Relaxed structures: AlAs

Biaxial strain was applied to AlAs in the (001) plane. Positive strain is tensile. The atoms and the rest of the lattice relaxed, so that the only stress is the imposed one.

AlAs (Fm-3m), -3% biaxial strain in the (001) plane, relaxed in PBEsol (VASP):
{"group": "I4/mmm", "cell": {"a": 3.602, "c": 5.338}, "sites": [["Al", "2a", 0, 0, 0], ["As", "2b", 0, 0, 0.5]]}

AlAs (Fm-3m), -1.5% biaxial strain in the (001) plane, relaxed in PBEsol (VASP):
{"group": "I4/mmm", "cell": {"a": 3.657, "c": 5.283}, "sites": [["Al", "2a", 0, 0, 0], ["As", "2b", 0, 0, 0.5]]}

AlAs (Fm-3m), +1.5% biaxial strain in the (001) plane, relaxed in PBEsol (VASP):
{"group": "I4/mmm", "cell": {"a": 3.769, "c": 5.219}, "sites": [["Al", "2a", 0, 0, 0], ["As", "2b", 0, 0, 0.5]]}

AlAs (Fm-3m), +3% biaxial strain in the (001) plane, relaxed in PBEsol (VASP):
{"group": "I4/mmm", "cell": {"a": 3.824, "c": 5.184}, "sites": [["Al", "2a", 0, 0, 0], ["As", "2b", 0, 0, 0.5]]}

AlAs (Fm-3m), +3% biaxial strain in the (001) plane, other dimensions held, relaxed in PBEsol (VASP):
{"group": "I4/mmm", "cell": {"a": 3.824, "c": 5.251}, "sites": [["Al", "2a", 0, 0, 0], ["As", "2b", 0, 0, 0.5]]}
